Mg3Zn3SnO8 (C2/m)

This crystal was built from Mg6GeO8 (Fm-3m) by replacing 50% of the Mg by Zn in an ordered pattern, then replacing Ge by Sn.

Method
Structure relaxed by r2SCAN in our DFT code. Relaxed separately: the hybrid HSE06 (VASP) and PBEsol (our DFT code).

Computing times, on virtual CPUs of a shared AMD EPYC server
Method | k-points | One run
r2SCAN (our DFT code) | 6×6×6 | 95 s on 1 CPU
PBEsol (our DFT code) | 6×6×6 | 70 s on 1 CPU
DD-RSH-CAM (VASP) | 3×3×3 | not given
HSE06 (VASP) | 3×3×3 | not given
One run is the wall time to compute the 15-atom cell from scratch, at fixed geometry with those k-points, plus any analysis of its bands, orbitals and charges, which differs between methods. One run of DD-RSH-CAM (VASP) leaves out the run for its permittivity. Semilocal runs correct the energies, forces and stresses of HSE06 (VASP) for a coarse k-mesh, and a single run's time leaves them out.

The HSE06 k-mesh is coarse, which can put its gap about 0.05 eV off.

Structure
The crystal is monoclinic (C2/m). Its primitive cell in extended XYZ format, in Å:
15
Lattice="0.0053 4.2916 4.2834 4.2956 0 4.2887 4.2903 4.2916 0.0053" pbc="T T T"
O 2.148 2.124 2.144
O 6.443 6.459 6.433
O 2.048 4.292 4.303
O 6.543 4.292 4.274
O 4.296 2.045 4.289
O 4.296 6.539 4.289
O 4.302 4.292 2.051
O 4.289 4.292 6.526
Zn 0.003 2.146 2.142
Zn 2.148 4.292 2.144
Zn 4.293 2.146 2.147
Mg 2.148 0 2.144
Mg 2.15 2.146 4.286
Mg 2.145 2.146 0.003
Sn 0 0 0

Properties
Property | Method and value
Band gap (eV) | r2SCAN gives 2.51, HSE06 gives 3.61, PBEsol gives 1.75
Formation energy (eV/atom) | r2SCAN gives −2.120, HSE06 gives −2.008, PBEsol gives −1.955
Volume per atom (Å³) | r2SCAN gives 10.52, HSE06 gives 10.57, PBEsol gives 10.53
Mean static permittivity | r2SCAN gives 14.4, PBEsol gives 15.5
Bulk modulus (GPa) | PBEsol gives 141
Harmonic-mean electron mass (m_e) | r2SCAN gives 0.282, HSE06 gives 0.284, PBEsol gives 0.253

In r2SCAN the gap is direct; the valence edge is mainly O p and Zn d; the conduction edge is mainly Zn s and O s. The hybrid DD-RSH-CAM in the program VASP disagrees on the band gap, giving 5.45 eV.

Stability
At 0 K, r2SCAN finds no imaginary vibration at the zone centre.